Relaxed structures: CaTlInBr4

In CaTlInBr4, a fraction x of the Br atoms was replaced by Cl. Every composition used one cell of 7 atoms with 4 of these sites, and the atoms and the lattice relaxed.

CaTlInBr4 (Cm), relaxed in r2SCAN (our DFT code):
{"group": "Cm", "cell": {"a": 14.073, "b": 4.273, "c": 9.262, "beta": 117.36}, "sites": [["Br", "2a", 0.0414, 0, 0.3343], ["Br", "2a", 0.1551, 0.5, 0.0618], ["Br", "2a", 0.3456, 0, 0.9433], ["Br", "2a", 0.4564, 0.5, 0.6673], ["Ca", "2a", 0.0009, 0, 0.0002], ["In", "2a", 0.3653, 0, 0.3042], ["Tl", "2a", 0.1353, 0.5, 0.689]]}

CaTlInBr4 (Cm), relaxed in PBEsol (our DFT code):
{"group": "Cm", "cell": {"a": 13.943, "b": 4.207, "c": 9.074, "beta": 118.76}, "sites": [["Br", "2a", 0.046, 0, 0.3406], ["Br", "2a", 0.1578, 0.5, 0.0654], ["Br", "2a", 0.3437, 0, 0.9393], ["Br", "2a", 0.4515, 0.5, 0.6589], ["Ca", "2a", 0.0008, 0, 0.9999], ["In", "2a", 0.3667, 0, 0.3081], ["Tl", "2a", 0.1335, 0.5, 0.6878]]}

CaTlInBr4 (Cm), relaxed in optPBE-vdW (VASP):
{"group": "Cm", "cell": {"a": 13.761, "b": 4.335, "c": 9.201, "beta": 117.18}, "sites": [["Br", "2a", 0.0562, 0, 0.3431], ["Br", "2a", 0.1568, 0.5, 0.0582], ["Br", "2a", 0.3425, 0, 0.9389], ["Br", "2a", 0.4466, 0.5, 0.6575], ["Ca", "2a", 0.4996, 0.5, 0.0002], ["In", "2a", 0.1435, 0.5, 0.6777], ["Tl", "2a", 0.3548, 0, 0.3244]]}

CaTlInBr4 (Cm), relaxed in r2SCAN+rVV10+SOC (our DFT code):
{"group": "Cm", "cell": {"a": 13.507, "b": 4.253, "c": 9.108, "beta": 117.83}, "sites": [["Br", "2a", 0.0528, 0, 0.3424], ["Br", "2a", 0.1598, 0.5, 0.0616], ["Br", "2a", 0.3411, 0, 0.9422], ["Br", "2a", 0.4454, 0.5, 0.6583], ["Ca", "2a", 0.0005, 0, 0], ["In", "2a", 0.3624, 0, 0.3161], ["Tl", "2a", 0.1381, 0.5, 0.6794]]}

CaTlInBr4 (Cm), relaxed in LDA (SIESTA) (doubtful: it relaxed to a cell whose proportions differ from the given one's by over 8%):
{"group": "Cm", "cell": {"a": 12.318, "b": 4.263, "c": 8.715, "beta": 116.54}, "sites": [["Br", "2a", 0.071, 0, 0.3536], ["Br", "2a", 0.1658, 0.5, 0.0613], ["Br", "2a", 0.3357, 0, 0.9415], ["Br", "2a", 0.4267, 0.5, 0.6449], ["Ca", "2a", 0.0004, 0, 0.9998], ["In", "2a", 0.3524, 0, 0.3337], ["Tl", "2a", 0.1479, 0.5, 0.6653]]}

CaTlInBr3Cl (Cm), relaxed in PBEsol (our DFT code):
{"group": "Cm", "cell": {"a": 14.041, "b": 4.197, "c": 8.894, "beta": 118.83}, "sites": [["Br", "2a", 0.0442, 0, 0.3385], ["Br", "2a", 0.1561, 0.5, 0.0664], ["Br", "2a", 0.3405, 0, 0.9271], ["Ca", "2a", 0.4968, 0.5, 0.9901], ["Cl", "2a", 0.4656, 0.5, 0.6703], ["In", "2a", 0.1299, 0.5, 0.6924], ["Tl", "2a", 0.3669, 0, 0.3152]]}

CaTlInBr3Cl (Cm), relaxed in optPBE-vdW (VASP):
{"group": "Cm", "cell": {"a": 13.901, "b": 4.312, "c": 8.986, "beta": 117.14}, "sites": [["Br", "2a", 0.0485, 0, 0.3394], ["Br", "2a", 0.1572, 0.5, 0.0627], ["Br", "2a", 0.3416, 0, 0.9296], ["Ca", "2a", 0.4978, 0.5, 0.9896], ["Cl", "2a", 0.4581, 0.5, 0.6661], ["In", "2a", 0.1403, 0.5, 0.6804], ["Tl", "2a", 0.3566, 0, 0.3322]]}

CaTlInBr3Cl (Cm), relaxed in LDA (SIESTA) (doubtful: it relaxed to a cell whose proportions differ from the given one's by over 8%):
{"group": "Cm", "cell": {"a": 12.722, "b": 4.171, "c": 8.572, "beta": 116.39}, "sites": [["Br", "2a", 0.0561, 0, 0.3447], ["Br", "2a", 0.1628, 0.5, 0.061], ["Br", "2a", 0.3354, 0, 0.9373], ["Ca", "2a", 0.497, 0.5, 0.9885], ["Cl", "2a", 0.4534, 0.5, 0.6583], ["In", "2a", 0.1404, 0.5, 0.6728], ["Tl", "2a", 0.3549, 0, 0.3374]]}

CaTlInBr2Cl2 (Cm), relaxed in PBEsol (our DFT code):
{"group": "Cm", "cell": {"a": 13.554, "b": 4.119, "c": 8.882, "beta": 117.6}, "sites": [["Br", "2a", 0.3422, 0, 0.9367], ["Br", "2a", 0.4545, 0.5, 0.6614], ["Ca", "2a", 0.0093, 0, 0.0134], ["Cl", "2a", 0.04, 0, 0.3316], ["Cl", "2a", 0.1516, 0.5, 0.0566], ["In", "2a", 0.1377, 0.5, 0.6886], ["Tl", "2a", 0.3647, 0, 0.3117]]}

CaTlInBr2Cl2 (Cm), relaxed in optPBE-vdW (VASP):
{"group": "Cm", "cell": {"a": 13.283, "b": 4.233, "c": 9.002, "beta": 116.29}, "sites": [["Br", "2a", 0.3389, 0, 0.9424], ["Br", "2a", 0.4487, 0.5, 0.6598], ["Ca", "2a", 0.008, 0, 0.0126], ["Cl", "2a", 0.0518, 0, 0.3368], ["Cl", "2a", 0.1526, 0.5, 0.0644], ["In", "2a", 0.1495, 0.5, 0.6616], ["Tl", "2a", 0.3504, 0, 0.3225]]}

CaTlInBr2Cl2 (Cm), relaxed in r2SCAN+rVV10+SOC (our DFT code):
{"group": "Cm", "cell": {"a": 13.088, "b": 4.143, "c": 8.904, "beta": 116.3}, "sites": [["Br", "2a", 0.3386, 0, 0.9423], ["Br", "2a", 0.4523, 0.5, 0.662], ["Ca", "2a", 0.0089, 0, 0.013], ["Cl", "2a", 0.0452, 0, 0.3332], ["Cl", "2a", 0.1549, 0.5, 0.06], ["In", "2a", 0.1437, 0.5, 0.6713], ["Tl", "2a", 0.3564, 0, 0.3182]]}

CaTlInBr2Cl2 (Cm), relaxed in LDA (SIESTA) (doubtful: it relaxed to a cell whose proportions differ from the given one's by over 8%):
{"group": "Cm", "cell": {"a": 11.992, "b": 4.151, "c": 8.565, "beta": 115.89}, "sites": [["Br", "2a", 0.3313, 0, 0.9412], ["Br", "2a", 0.4272, 0.5, 0.6486], ["Ca", "2a", 0.0099, 0, 0.0124], ["Cl", "2a", 0.0664, 0, 0.3483], ["Cl", "2a", 0.1612, 0.5, 0.0638], ["In", "2a", 0.1529, 0.5, 0.6545], ["Tl", "2a", 0.3511, 0, 0.3312]]}

CaTlInBrCl3 (Cm), relaxed in PBEsol (our DFT code):
{"group": "Cm", "cell": {"a": 13.7, "b": 4.099, "c": 8.683, "beta": 117.55}, "sites": [["Br", "2a", 0.1573, 0.5, 0.0648], ["Ca", "2a", 0.4913, 0.5, 0.9953], ["Cl", "2a", 0.035, 0, 0.3275], ["Cl", "2a", 0.3476, 0, 0.9345], ["Cl", "2a", 0.4672, 0.5, 0.67], ["In", "2a", 0.135, 0.5, 0.691], ["Tl", "2a", 0.3665, 0, 0.3169]]}

CaTlInBrCl3 (Cm), relaxed in optPBE-vdW (VASP):
{"group": "Cm", "cell": {"a": 13.504, "b": 4.205, "c": 8.763, "beta": 115.68}, "sites": [["Br", "2a", 0.3413, 0, 0.9388], ["Ca", "2a", 0.0079, 0, 0.0033], ["Cl", "2a", 0.0383, 0, 0.3315], ["Cl", "2a", 0.1526, 0.5, 0.0653], ["Cl", "2a", 0.4606, 0.5, 0.6703], ["In", "2a", 0.3556, 0, 0.3217], ["Tl", "2a", 0.1436, 0.5, 0.669]]}

CaTlInBrCl3 (Cm), relaxed in LDA (SIESTA) (doubtful: it relaxed to a cell whose proportions differ from the given one's by over 8%):
{"group": "Cm", "cell": {"a": 12.325, "b": 4.079, "c": 8.353, "beta": 115.2}, "sites": [["Br", "2a", 0.1636, 0.5, 0.057], ["Ca", "2a", 0.4906, 0.5, 0.9974], ["Cl", "2a", 0.0512, 0, 0.3409], ["Cl", "2a", 0.3388, 0, 0.9383], ["Cl", "2a", 0.4545, 0.5, 0.6612], ["In", "2a", 0.1469, 0.5, 0.6679], ["Tl", "2a", 0.3543, 0, 0.3371]]}

CaTlInCl4 (Cm), relaxed in PBEsol (our DFT code):
{"group": "Cm", "cell": {"a": 13.229, "b": 4.025, "c": 8.654, "beta": 116.86}, "sites": [["Ca", "2a", 0.4991, 0.5, 0.9999], ["Cl", "2a", 0.0403, 0, 0.3318], ["Cl", "2a", 0.1517, 0.5, 0.0531], ["Cl", "2a", 0.3472, 0, 0.942], ["Cl", "2a", 0.4622, 0.5, 0.6678], ["In", "2a", 0.139, 0.5, 0.6908], ["Tl", "2a", 0.3606, 0, 0.3147]]}

CaTlInCl4 (Cm), relaxed in optPBE-vdW (VASP):
{"group": "Cm", "cell": {"a": 13.004, "b": 4.133, "c": 8.727, "beta": 115.5}, "sites": [["Ca", "2a", 0.0005, 0, 0], ["Cl", "2a", 0.0476, 0, 0.3364], ["Cl", "2a", 0.1539, 0.5, 0.0558], ["Cl", "2a", 0.3466, 0, 0.9472], ["Cl", "2a", 0.4489, 0.5, 0.6634], ["In", "2a", 0.3516, 0, 0.3241], ["Tl", "2a", 0.1509, 0.5, 0.6732]]}

CaTlInCl4 (Cm), relaxed in r2SCAN+rVV10+SOC (our DFT code):
{"group": "Cm", "cell": {"a": 12.81, "b": 4.038, "c": 8.666, "beta": 114.99}, "sites": [["Ca", "2a", 0.4992, 0.5, 0.9999], ["Cl", "2a", 0.0418, 0, 0.3304], ["Cl", "2a", 0.1545, 0.5, 0.0495], ["Cl", "2a", 0.3449, 0, 0.9464], ["Cl", "2a", 0.4611, 0.5, 0.6685], ["In", "2a", 0.1452, 0.5, 0.6826], ["Tl", "2a", 0.3534, 0, 0.3228]]}

CaTlInCl4 (Cm), relaxed in LDA (SIESTA) (doubtful: it relaxed to a cell whose proportions differ from the given one's by over 8%):
{"group": "Cm", "cell": {"a": 11.901, "b": 4.016, "c": 8.328, "beta": 114.83}, "sites": [["Ca", "2a", 0.4993, 0.5, 0], ["Cl", "2a", 0.0609, 0, 0.3451], ["Cl", "2a", 0.16, 0.5, 0.0519], ["Cl", "2a", 0.3386, 0, 0.9453], ["Cl", "2a", 0.4432, 0.5, 0.656], ["In", "2a", 0.1509, 0.5, 0.669], ["Tl", "2a", 0.3472, 0, 0.3327]]}
